Tetragonal Co4Zr4Ge7 from first principles

The starting structure is Materials Project mp-22233.

VASP relaxed the atoms and the lattice in PBE, with PBE PAW potentials (Co, Ge_d, Zr_sv), a 520 eV cutoff, Gaussian smearing of 0.1 eV and 5×5×5 k-points along the computed cell's own vectors. The spins are collinear and spin–orbit coupling is left out, so no moment has an orbital part. An atom's moment is the part within a sphere round it, so the atoms' moments needn't add up to the cell's.

Computing times, on virtual CPUs of a shared server
Method | k-points | Work | Runs | Total CPU time
PBE (VASP) | 5×5×5 | 1 cell of 30 atoms, relaxed | 4 | 10 h
A total includes any relaxation, mostly from another method's geometry, and further runs for band edges, spin states, other properties or references, whose cells and meshes can differ.

The PBE formation energy is against the pure elements, each relaxed by the same method, and has no fitted corrections. In a test on known compounds, such values lay typically 0.05 eV per atom from measured enthalpies, and over 0.18 in one case of ten. It doesn't show whether the crystal is stable against other compounds.

The crystal is tetragonal (I4/mmm). Its 30-atom cell in JSON:
{"lattice_angstrom": [[0.0, 0.0, -5.2448], [6.6329, -6.6329, -2.6224], [-6.6329, -6.6329, 2.6224]], "species": ["Co", "Co", "Co", "Co", "Co", "Co", "Co", "Co", "Ge", "Ge", "Ge", "Ge", "Ge", "Ge", "Ge", "Ge", "Ge", "Ge", "Ge", "Ge", "Ge", "Ge", "Zr", "Zr", "Zr", "Zr", "Zr", "Zr", "Zr", "Zr"], "fractional": [[0.3984, 0.5, 0.7968], [0.8984, 0.2032, 0.5], [0.6016, 0.7968, 0.5], [0.1016, 0.5, 0.2032], [0.6016, 0.5, 0.2032], [0.1016, 0.7968, 0.5], [0.3984, 0.2032, 0.5], [0.8984, 0.5, 0.7968], [0.2921, 0.0, 0.5843], [0.2921, 0.4157, 0.0], [0.7079, 0.5843, 0.0], [0.7079, 0.0, 0.4157], [0.0, 0.2931, 0.2931], [0.2931, 0.7069, 0.2931], [0.7069, 0.2931, 0.7069], [0.0, 0.7069, 0.7069], [0.5, 0.4061, 0.4061], [0.9061, 0.5939, 0.4061], [0.0939, 0.4061, 0.5939], [0.5, 0.5939, 0.5939], [0.7508, 0.0, 0.0], [0.2492, 0.0, 0.0], [0.1389, 0.0, 0.2778], [0.1389, 0.7222, 0.0], [0.8611, 0.2778, 0.0], [0.8611, 0.0, 0.7222], [0.5, 0.1958, 0.1958], [0.6958, 0.8042, 0.1958], [0.3042, 0.1958, 0.8042], [0.5, 0.8042, 0.8042]]}

Spin moments in μB, in the same order of atoms:
PBE: 0.00 0.00 0.00 0.00 0.00 0.00 0.00 0.00 0.00 0.00 0.00 0.00 0.00 0.00 0.00 0.00 0.00 0.00 0.00 0.00 0.00 0.00 0.00 0.00 0.00 0.00 0.00 0.00 0.00 0.00

Property | Method and value
Net spin moment of the 30-atom cell | PBE gives 0.01 μB
Formation energy | PBE gives −0.622 eV/atom
Volume | PBE gives 15.38 Å³ per atom

In PBE the state given has no atom with a moment of 0.1 μB or more, and no gap or one of under 0.1 eV. Its spins started with sizes of 2.5 μB on Co. The crystal was first relaxed from a start with parallel spins, and two other patterns of signs were then tried at that geometry. Both ended with much the same moments as the first. An order that wasn't tried may lie lower. The relaxation kept the symmetry of the atoms and their starting spins. Any distortions of under 0.02 Å were then averaged out.